Relaxed structures: K3InCl6

One point defect at a time was put into K3InCl6: Cl vacancy; K vacancy (site 2 of 2); Cu interstitial. The perfect cell has 30 atoms. Its lattice was held, and the atoms relaxed.

K3InCl6 (R-3), relaxed in r2SCAN:
{"group": "R-3", "cell": {"a": 7.749, "c": 17.819}, "sites": [["Cl", "18f", 0.0417, 0.2848, 0.5824], ["In", "3b", 0, 0, 0.5], ["K", "3a", 0, 0, 0], ["K", "6c", 0, 0, 0.2737]]}

K3InCl6 (R-3), relaxed in PBEsol:
{"group": "R-3", "cell": {"a": 7.702, "c": 17.77}, "sites": [["Cl", "18f", 0.0392, 0.2842, 0.5827], ["In", "3b", 0, 0, 0.5], ["K", "3a", 0, 0, 0], ["K", "6c", 0, 0, 0.2762]]}

A neutral Cl vacancy in K3InCl6 (R-3), 30-atom cell, spin-polarized, relaxed in r2SCAN:
29
Lattice="-7.7494 0 0 3.8747 -6.7111 0 0 0 17.819" pbc="T T T"
K -0.217 -0.278 0.021
Cl -3.02 -0.964 1.057
K -0.313 -4.709 1.26
Cl -3.495 -4.435 1.748
Cl -6.313 -2.059 1.912
In -4.024 -2.225 2.997
Cl -1.772 -2.33 4.129
Cl -0.577 -6.664 4.176
K -3.785 -6.47 4.279
Cl -4.997 -3.559 4.88
K -0.111 -4.011 6.146
Cl -7.108 -1.071 7.038
K -3.874 -1.538 7.152
Cl 1.694 -5.655 8.022
Cl -2.389 -4.078 8.348
In -3.664 -6.377 9.114
Cl -5.15 -0.605 9.957
K 0.041 -4.565 10.458
Cl -0.847 -1.534 10.71
K -3.562 -2.603 11.484
Cl -1.864 -4.68 13.056
Cl 1.598 -3.508 13.254
K 0.198 -0.606 13.47
Cl -3.073 -0.317 13.761
In 0.009 -4.846 14.754
Cl -0.797 -2.677 15.863
Cl -1.598 -6.195 16.235
K -3.996 -2.395 16.189
Cl 1.808 -4.908 16.523

A neutral Cl vacancy in K3InCl6 (R-3), 30-atom cell, spin-polarized, relaxed in PBEsol:
29
Lattice="-7.7016 0 0 3.8508 -6.6698 0 0 0 17.7702" pbc="T T T"
K -0.235 -0.277 0.007
Cl -3.02 -0.972 1.05
K -0.318 -4.709 1.286
Cl -3.47 -4.426 1.74
Cl -6.307 -2.065 1.908
In -4.022 -2.234 2.988
Cl -0.598 -6.64 4.148
Cl -1.785 -2.326 4.135
K -3.773 -6.464 4.212
Cl -4.983 -3.585 4.856
K -0.14 -4.002 6.157
Cl -7.032 -1.099 6.919
K -3.854 -1.553 7.1
Cl 1.667 -5.629 8.007
Cl -2.392 -3.996 8.445
In -3.618 -6.377 9.012
Cl -5.075 -0.598 9.864
K 0.046 -4.525 10.435
Cl -0.778 -1.473 10.742
K -3.493 -2.519 11.462
Cl -1.831 -4.666 12.995
Cl 1.611 -3.465 13.244
K 0.225 -0.591 13.476
Cl -3.012 -0.301 13.765
In 0.013 -4.796 14.72
Cl -0.827 -2.64 15.793
K -3.987 -2.355 16.143
Cl -1.603 -6.155 16.177
Cl 1.769 -4.832 16.527

A neutral K vacancy (site 2 of 2) in K3InCl6 (R-3), 30-atom cell, spin-polarized, relaxed in r2SCAN:
29
Lattice="-7.7494 0 0 3.8747 -6.7111 0 0 0 17.819" pbc="T T T"
K 0 0 0.158
K 0 -4.474 0.966
Cl -3.011 -4.069 1.428
Cl -5.894 -2.069 1.428
Cl -2.72 -0.573 1.428
In -3.875 -2.237 2.936
Cl -5.011 -3.928 4.414
Cl -1.842 -2.376 4.414
Cl -4.771 -0.407 4.414
K 0 -4.474 5.805
K -3.875 -2.237 6.963
Cl 1.768 -6.376 7.577
Cl -2.531 -5.054 7.577
Cl 0.763 -1.992 7.577
In 0 0 8.908
Cl -4.64 -4.818 10.434
Cl -1.257 -1.609 10.434
Cl -5.727 -0.284 10.434
K 0 -4.474 10.747
K -3.875 -2.237 11.87
K 0 0 13.057
Cl 0.758 -6.396 13.379
Cl -2.043 -4.17 13.379
Cl 1.285 -2.857 13.379
In 0 -4.474 14.838
Cl -1.316 -6.088 16.291
Cl 2.056 -4.807 16.291
Cl -0.74 -2.527 16.291
K -3.875 -2.237 16.638

A neutral K vacancy (site 2 of 2) in K3InCl6 (R-3), 30-atom cell, spin-polarized, relaxed in PBEsol:
29
Lattice="-7.7016 0 0 3.8508 -6.6698 0 0 0 17.7702" pbc="T T T"
K 0 0 0.167
K 0 -4.447 0.933
Cl -2.981 -4.041 1.42
Cl -5.86 -2.067 1.42
Cl -2.711 -0.561 1.42
In -3.851 -2.223 2.939
Cl -4.973 -3.916 4.405
Cl -1.823 -2.349 4.405
Cl -4.756 -0.405 4.405
K 0 -4.447 5.782
K -3.851 -2.223 6.895
Cl 1.747 -6.361 7.559
Cl -2.532 -5.003 7.559
Cl 0.784 -1.976 7.559
In 0 0 8.88
Cl -4.631 -4.796 10.412
Cl -1.233 -1.612 10.412
Cl -5.689 -0.262 10.412
K 0 -4.447 10.771
K -3.851 -2.223 11.833
K 0 0 12.976
Cl 0.767 -6.352 13.333
Cl -2.034 -4.158 13.333
Cl 1.267 -2.829 13.333
In 0 -4.447 14.798
Cl -1.298 -6.062 16.249
Cl 2.048 -4.763 16.249
Cl -0.75 -2.515 16.249
K -3.851 -2.223 16.647

A neutral Cu interstitial in K3InCl6 (R-3), 30-atom cell, spin-polarized, relaxed in r2SCAN:
31
Lattice="-7.7494 0 0 3.8747 -6.7111 0 0 0 17.819" pbc="T T T"
K 0.183 -0.451 0.245
Cl -2.825 -0.823 1.078
K -0.112 -4.676 1.685
Cl -3.201 -4.528 1.904
Cl -5.889 -2.307 1.896
In -3.657 -2.198 3.024
Cl -1.313 -2.273 3.924
Cl -0.379 -6.696 4.187
K -3.47 -6.422 4.774
Cl -4.584 -3.447 4.977
K 0.233 -4.132 5.806
Cl 2.042 -6.237 7.041
Cl -2.27 -4.914 7.478
Cl 0.867 -1.721 7.556
K -3.716 -2.03 7.65
In -3.934 -6.402 8.792
Cl -4.78 -4.281 9.936
Cl -1.661 -1.223 10.089
K -0.214 -4.02 10.198
Cl -2.169 -6.626 10.508
K -4.253 -1.94 12.009
Cl 0.47 -5.853 12.56
K 3.466 -6.26 12.852
Cl 0.642 -2.391 13.113
Cl -2.728 -3.77 13.868
In -0.317 -4.224 14.534
Cu 0.488 -6.28 15.897
Cl 2.553 -5.721 15.902
Cl -5.278 -0.551 15.927
K -3.844 -3.086 16.892
Cl -0.722 -3.082 16.924

A neutral Cu interstitial in K3InCl6 (R-3), 30-atom cell, spin-polarized, relaxed in PBEsol:
31
Lattice="-7.7016 0 0 3.8508 -6.6698 0 0 0 17.7702" pbc="T T T"
K 0.169 -0.466 0.238
Cl -2.821 -0.815 1.052
K -0.115 -4.655 1.689
Cl -3.179 -4.502 1.896
Cl -5.861 -2.301 1.898
In -3.628 -2.184 3.011
Cl -1.279 -2.25 3.885
Cl -0.366 -6.643 4.165
K -3.429 -6.376 4.774
Cl -4.532 -3.427 4.972
K 0.245 -4.092 5.796
Cl 2.044 -6.21 6.996
Cl -2.241 -4.866 7.469
Cl 0.9 -1.693 7.536
K -3.667 -2.024 7.619
In -3.904 -6.354 8.765
Cl -4.776 -4.241 9.882
Cl -1.652 -1.215 10.044
K -0.218 -3.994 10.196
Cl -2.166 -6.549 10.506
K -4.244 -1.942 11.969
Cl 0.46 -5.839 12.527
K 3.43 -6.232 12.824
Cl 0.621 -2.385 13.047
Cl -2.756 -3.756 13.853
In -0.335 -4.214 14.487
Cu 0.48 -6.24 15.885
Cl 2.521 -5.667 15.865
Cl -5.247 -0.54 15.889
K -3.81 -3.06 16.851
Cl -0.707 -3.103 16.888
